Relaxed structures: VRuN

Films of VRuN with (100) faces were cut to different thicknesses. Each has the bulk's composition, and bare surfaces. The in-plane lattice was held at the bulk's, and all atoms relaxed.

VRuN (I-4m2), relaxed in PBE:
{"group": "I-4m2", "cell": {"a": 4.044, "c": 8.087}, "sites": [["N", "2b", 0, 0, 0.5], ["N", "2d", 0, 0.5, 0.75], ["Ru", "4e", 0, 0, 0.2328], ["V", "4f", 0, 0.5, 0.5068]]}

The (100) surface of VRuN (I-4m2), 4.0 Å film, relaxed in PBE:
12
Lattice="4.0445 0 0 0 8.0869 0 0 0 15.0223" pbc="T T F"
N 2.022 0.06 6.227
N 0 6.001 6.336
V 0 8.046 6.453
Ru 2.022 5.838 6.631
Ru 2.022 2.227 6.681
V 0 4.111 6.91
V 2.022 0.067 8.112
Ru 0 6.27 8.341
Ru 0 1.794 8.391
V 2.022 4.002 8.57
N 2.022 1.958 8.686
N 0 4.104 8.796

The (100) surface of VRuN (I-4m2), 6.1 Å film, relaxed in PBE:
18
Lattice="4.0445 0 0 0 8.0869 0 0 0 17.0445" pbc="T T F"
N 0 5.921 6.36
N 2.022 0.278 6.511
Ru 2.022 2.378 6.496
V 0 3.97 6.632
Ru 2.022 6.033 6.659
V 0 7.964 6.698
Ru 0 1.687 8.522
N 2.022 2 8.522
N 0 3.905 8.522
V 2.022 4.117 8.522
Ru 0 6.096 8.522
V 2.022 7.952 8.522
V 0 7.964 10.346
V 0 3.97 10.413
Ru 2.022 6.033 10.386
N 2.022 0.278 10.533
Ru 2.022 2.378 10.548
N 0 5.921 10.685

The (100) surface of VRuN (I-4m2), 8.1 Å film, relaxed in PBE:
24
Lattice="4.0445 0 0 0 8.0869 0 0 0 19.0668" pbc="T T F"
N 2.022 0.319 6.43
N 0 5.96 6.359
Ru 2.022 2.406 6.471
V 0 4.031 6.71
Ru 2.022 6.045 6.682
V 0 7.966 6.659
N 2.022 2.012 8.422
V 2.022 8.042 8.414
Ru 0 6.082 8.474
Ru 0 1.756 8.618
N 0 3.888 8.6
V 2.022 4.057 8.565
Ru 2.022 5.799 10.448
V 0 0.014 10.502
N 2.022 7.931 10.466
Ru 2.022 2.039 10.593
N 0 6.055 10.645
V 0 3.998 10.653
Ru 0 2.002 12.385
V 2.022 3.923 12.407
V 2.022 8.075 12.357
N 0 4.363 12.637
Ru 0 6.449 12.596
N 2.022 1.916 12.708

The (100) surface of VRuN (I-4m2), 10.1 Å film, relaxed in PBE:
30
Lattice="4.0445 0 0 0 8.0869 0 0 0 21.0891" pbc="T T F"
N 0 5.959 6.326
N 2.022 0.308 6.454
Ru 2.022 2.406 6.478
V 0 4.056 6.704
Ru 2.022 6.08 6.678
V 0 7.968 6.667
N 2.022 1.94 8.413
V 2.022 7.992 8.448
Ru 0 6.137 8.506
Ru 0 1.769 8.635
N 0 3.949 8.582
V 2.022 3.929 8.613
V 0 0.12 10.545
Ru 2.022 2.078 10.545
V 0 4.15 10.545
Ru 2.022 5.884 10.545
N 0 6.159 10.545
N 2.022 8.031 10.545
Ru 0 1.769 12.454
N 0 3.949 12.508
V 2.022 3.929 12.476
Ru 0 6.137 12.583
V 2.022 7.992 12.641
N 2.022 1.94 12.676
V 0 4.056 14.385
Ru 2.022 6.08 14.411
V 0 7.968 14.422
N 2.022 0.308 14.635
Ru 2.022 2.406 14.611
N 0 5.959 14.763
